Relaxed structures: Sn3Se3S

Sheets with different numbers of (100) layers were taken from layered Sn3Se3S, stacked as in the bulk. Indices refer to the conventional cell of the ordered crystal (P21/m). Each sheet stands free in vacuum, and its atoms and in-plane lattice relaxed.

Sn3Se3S (P21/m), relaxed in rVV10:
{"group": "P2_1/m", "cell": {"a": 8.997, "b": 4.06, "c": 10.767, "beta": 101.35}, "sites": [["S", "2e", 0.25, 0.25, 0.2921], ["Se", "2e", 0.1356, 0.75, 0.9921], ["Se", "2e", 0.164, 0.75, 0.559], ["Se", "2e", 0.4472, 0.25, 0.8422], ["Sn", "2e", 0.044, 0.75, 0.2699], ["Sn", "2e", 0.3361, 0.25, 0.0723], ["Sn", "2e", 0.3706, 0.25, 0.5569]]}

A sheet of Sn3Se3S (P21/m), 1 layer, relaxed in r2SCAN+rVV10:
14
Lattice="3.8556 0 0 0 10.797 0 0 0 21.0461" pbc="T T F"
Sn 2.892 2.829 6.821
Se 2.892 10.548 7.321
Se 2.892 5.67 7.611
S 0.964 2.659 8.569
Sn 0.964 0.099 9.083
Sn 0.964 5.406 9.429
Se 0.964 8.363 10.042
Se 2.892 0.66 11.005
Sn 2.892 3.616 11.617
Sn 2.892 8.923 11.963
S 2.892 6.364 12.477
Se 0.964 3.352 13.435
Se 0.964 9.271 13.725
Sn 0.964 6.194 14.225

A sheet of Sn3Se3S (P21/m), 1 layer, relaxed in rVV10:
14
Lattice="3.9419 0 0 0 10.9957 0 0 0 21.0461" pbc="T T F"
Sn 2.956 2.933 6.783
Se 2.956 10.728 7.219
Se 2.956 5.827 7.535
S 0.985 2.715 8.553
Sn 0.985 0.097 9.007
Sn 0.985 5.601 9.402
Se 0.985 8.524 10.052
Se 2.956 0.665 10.994
Sn 2.956 3.588 11.644
Sn 2.956 9.091 12.039
S 2.956 6.474 12.493
Se 0.985 3.361 13.511
Se 0.985 9.457 13.827
Sn 0.985 6.255 14.263

A sheet of Sn3Se3S (P21/m), 2 layers, relaxed in r2SCAN+rVV10:
28
Lattice="3.9008 0 0 0 10.6762 0 0 0 29.8683" pbc="T T F"
Sn 2.926 2.797 6.789
Se 2.926 10.405 7.312
Se 2.926 5.617 7.639
S 0.975 2.63 8.521
Sn 0.975 0.092 9.063
Sn 0.975 5.313 9.436
Se 0.975 8.219 10.011
Se 2.926 0.655 10.967
Sn 2.926 3.645 11.649
Sn 2.926 8.779 11.898
S 2.926 6.276 12.603
Se 0.975 3.294 13.455
Se 0.975 9.207 13.637
Sn 0.975 6.165 14.408
Sn 2.926 1.003 15.46
Se 2.926 8.637 16.231
Se 2.926 3.873 16.414
S 0.975 0.891 17.266
Sn 0.975 9.065 17.97
Sn 0.975 3.522 18.22
Se 0.975 6.512 18.901
Se 2.926 9.625 19.858
Sn 2.926 1.855 20.433
Sn 2.926 7.075 20.805
S 2.926 4.537 21.347
Se 0.975 1.551 22.229
Se 0.975 7.439 22.556
Sn 0.975 4.37 23.079

A sheet of Sn3Se3S (P21/m), 2 layers, relaxed in rVV10:
28
Lattice="3.9973 0 0 0 10.8507 0 0 0 29.8683" pbc="T T F"
Sn 2.998 2.89 6.689
Se 2.998 10.569 7.186
Se 2.998 5.773 7.517
S 0.999 2.697 8.439
Sn 0.999 0.111 8.963
Sn 0.999 5.49 9.357
Se 0.999 8.372 9.995
Se 2.998 0.69 10.919
Sn 2.998 3.64 11.622
Sn 2.998 8.925 11.939
S 2.998 6.373 12.628
Se 0.999 3.3 13.478
Se 0.999 9.413 13.706
Sn 0.999 6.211 14.464
Sn 2.998 1.074 15.404
Se 2.998 8.722 16.162
Se 2.998 3.985 16.391
S 0.999 0.911 17.241
Sn 0.999 9.21 17.929
Sn 0.999 3.645 18.246
Se 0.999 6.595 18.95
Se 2.998 9.763 19.873
Sn 2.998 1.794 20.512
Sn 2.998 7.174 20.905
S 2.998 4.587 21.429
Se 0.999 1.512 22.351
Se 0.999 7.566 22.683
Sn 0.999 4.394 23.179
